Relaxed structures: SnSi3

In SnSi3, a fraction x of the Si atoms was replaced by Ge. Every composition used one cell of 8 atoms with 6 of these sites, and the atoms and the lattice relaxed.

SnSi3 (Imm2), relaxed in r2SCAN (our DFT code):
{"group": "Imm2", "cell": {"a": 4.026, "b": 13.288, "c": 6.994}, "sites": [["Si", "4d", 0, 0.1524, 0.3173], ["Si", "4d", 0, 0.3301, 0.3506], ["Si", "4d", 0, 0.4065, 0.6606], ["Sn", "4d", 0, 0.1026, 0.6715]]}

SnSi3 (Imm2), relaxed in vdW-DF3-opt1 (Quantum ESPRESSO):
{"group": "Imm2", "cell": {"a": 4.032, "b": 13.296, "c": 6.995}, "sites": [["Si", "4d", 0, 0.1518, 0.3175], ["Si", "4d", 0, 0.3301, 0.3502], ["Si", "4d", 0, 0.4067, 0.6604], ["Sn", "4d", 0, 0.1023, 0.6719]]}

SnSi3 (Imm2), relaxed in LDA (CP2K):
{"group": "Imm2", "cell": {"a": 3.976, "b": 13.111, "c": 6.892}, "sites": [["Si", "4d", 0, 0.0933, 0.6608], ["Si", "4d", 0, 0.1692, 0.3495], ["Si", "4d", 0, 0.3477, 0.3179], ["Sn", "4d", 0, 0.398, 0.6717]]}

SnSi2Ge (Imm2), relaxed in r2SCAN (our DFT code):
{"group": "Imm2", "cell": {"a": 4.053, "b": 13.431, "c": 7.065}, "sites": [["Ge", "4d", 0, 0.1707, 0.3504], ["Si", "4d", 0, 0.0925, 0.6631], ["Si", "4d", 0, 0.3502, 0.3178], ["Sn", "4d", 0, 0.3984, 0.6688]]}

SnSi2Ge (Imm2), relaxed in PBEsol (our DFT code):
{"group": "Imm2", "cell": {"a": 4.044, "b": 13.38, "c": 7.045}, "sites": [["Ge", "4d", 0, 0.3279, 0.351], ["Si", "4d", 0, 0.1481, 0.3173], ["Si", "4d", 0, 0.4078, 0.6622], ["Sn", "4d", 0, 0.1018, 0.6696]]}

SnSi2Ge (Imm2), relaxed in HSE06 (our DFT code):
{"group": "Imm2", "cell": {"a": 4.052, "b": 13.411, "c": 7.064}, "sites": [["Ge", "4d", 0, 0.1706, 0.3501], ["Si", "4d", 0, 0.0925, 0.6632], ["Si", "4d", 0, 0.3505, 0.3179], ["Sn", "4d", 0, 0.3985, 0.6687]]}

Sn2Si3Ge3 (Cm), relaxed in r2SCAN (our DFT code):
{"group": "Cm", "cell": {"a": 15.233, "b": 4.088, "c": 7.094, "beta": 117.64}, "sites": [["Ge", "2a", 0.0931, 0.5, 0.9323], ["Ge", "2a", 0.3306, 0, 0.9811], ["Ge", "2a", 0.3474, 0.5, 0.5294], ["Si", "2a", 0.1519, 0, 0.8306], ["Si", "2a", 0.1682, 0.5, 0.3218], ["Si", "2a", 0.4061, 0, 0.7455], ["Sn", "2a", 0.1029, 0, 0.4314], ["Sn", "2a", 0.3998, 0.5, 0.2278]]}

Sn2Si3Ge3 (Cm), relaxed in PBEsol (our DFT code):
{"group": "Cm", "cell": {"a": 15.182, "b": 4.082, "c": 7.077, "beta": 117.66}, "sites": [["Ge", "2a", 0.1515, 0, 0.4691], ["Ge", "2a", 0.1703, 0.5, 0.0201], ["Ge", "2a", 0.4072, 0, 0.0673], ["Si", "2a", 0.0938, 0.5, 0.2537], ["Si", "2a", 0.3311, 0, 0.6778], ["Si", "2a", 0.3492, 0.5, 0.1703], ["Sn", "2a", 0.1001, 0, 0.7728], ["Sn", "2a", 0.3967, 0.5, 0.5688]]}

Sn2Si3Ge3 (Cm), relaxed in vdW-DF3-opt1 (Quantum ESPRESSO):
{"group": "Cm", "cell": {"a": 15.195, "b": 4.081, "c": 7.075, "beta": 117.65}, "sites": [["Ge", "2a", 0.0929, 0.5, 0.9325], ["Ge", "2a", 0.3303, 0, 0.9812], ["Ge", "2a", 0.3481, 0.5, 0.5297], ["Si", "2a", 0.1514, 0, 0.8305], ["Si", "2a", 0.1686, 0.5, 0.322], ["Si", "2a", 0.4062, 0, 0.7459], ["Sn", "2a", 0.1027, 0, 0.4309], ["Sn", "2a", 0.3998, 0.5, 0.2273]]}

Sn2Si3Ge3 (Cm), relaxed in HSE06 (our DFT code):
{"group": "Cm", "cell": {"a": 15.224, "b": 4.089, "c": 7.096, "beta": 117.68}, "sites": [["Ge", "2a", 0.1525, 0, 0.4708], ["Ge", "2a", 0.1692, 0.5, 0.0184], ["Ge", "2a", 0.4069, 0, 0.0677], ["Si", "2a", 0.0939, 0.5, 0.2546], ["Si", "2a", 0.3321, 0, 0.678], ["Si", "2a", 0.3482, 0.5, 0.1698], ["Sn", "2a", 0.1001, 0, 0.772], ["Sn", "2a", 0.3971, 0.5, 0.5686]]}

Sn2Si3Ge3 (Cm), relaxed in LDA (CP2K):
{"group": "Cm", "cell": {"a": 15.005, "b": 4.03, "c": 6.983, "beta": 117.63}, "sites": [["Ge", "2a", 0.0929, 0.5, 0.9319], ["Ge", "2a", 0.3313, 0, 0.983], ["Ge", "2a", 0.3474, 0.5, 0.5286], ["Si", "2a", 0.152, 0, 0.8303], ["Si", "2a", 0.1675, 0.5, 0.3219], ["Si", "2a", 0.4062, 0, 0.7453], ["Sn", "2a", 0.1023, 0, 0.4309], ["Sn", "2a", 0.4003, 0.5, 0.2282]]}

Sn2SiGe5 (Cm), relaxed in r2SCAN (our DFT code):
{"group": "Cm", "cell": {"a": 15.404, "b": 4.134, "c": 7.17, "beta": 117.65}, "sites": [["Ge", "2a", 0.0912, 0.5, 0.9313], ["Ge", "2a", 0.1512, 0, 0.8289], ["Ge", "2a", 0.1688, 0.5, 0.3235], ["Ge", "2a", 0.3325, 0, 0.983], ["Ge", "2a", 0.3502, 0.5, 0.5321], ["Si", "2a", 0.4063, 0, 0.7464], ["Sn", "2a", 0.1006, 0, 0.428], ["Sn", "2a", 0.3993, 0.5, 0.2268]]}

Sn2SiGe5 (Cm), relaxed in PBEsol (our DFT code):
{"group": "Cm", "cell": {"a": 15.357, "b": 4.132, "c": 7.153, "beta": 117.69}, "sites": [["Ge", "2a", 0.0909, 0.5, 0.9318], ["Ge", "2a", 0.1498, 0, 0.8279], ["Ge", "2a", 0.17, 0.5, 0.3244], ["Ge", "2a", 0.3314, 0, 0.9817], ["Ge", "2a", 0.3517, 0.5, 0.534], ["Si", "2a", 0.4064, 0, 0.7473], ["Sn", "2a", 0.1008, 0, 0.4272], ["Sn", "2a", 0.3991, 0.5, 0.2258]]}

Sn2SiGe5 (Cm), relaxed in HSE06 (our DFT code):
{"group": "Cm", "cell": {"a": 15.403, "b": 4.137, "c": 7.175, "beta": 117.68}, "sites": [["Ge", "2a", 0.0912, 0.5, 0.9311], ["Ge", "2a", 0.1513, 0, 0.8288], ["Ge", "2a", 0.1685, 0.5, 0.3235], ["Ge", "2a", 0.3328, 0, 0.9837], ["Ge", "2a", 0.3501, 0.5, 0.5317], ["Si", "2a", 0.4063, 0, 0.7461], ["Sn", "2a", 0.1005, 0, 0.4282], ["Sn", "2a", 0.3994, 0.5, 0.2271]]}

SnGe3 (Imm2), relaxed in vdW-DF3-opt1 (Quantum ESPRESSO):
{"group": "Imm2", "cell": {"a": 4.141, "b": 13.65, "c": 7.173}, "sites": [["Ge", "4d", 0, 0.0935, 0.3399], ["Ge", "4d", 0, 0.1684, 0.6546], ["Ge", "4d", 0, 0.3486, 0.6781], ["Sn", "4d", 0, 0.3994, 0.3274]]}

SnGe3 (Imm2), relaxed in HSE06 (our DFT code):
{"group": "Imm2", "cell": {"a": 4.166, "b": 13.733, "c": 7.22}, "sites": [["Ge", "4d", 0, 0.1523, 0.3225], ["Ge", "4d", 0, 0.3328, 0.3447], ["Ge", "4d", 0, 0.4064, 0.661], ["Sn", "4d", 0, 0.1004, 0.6718]]}
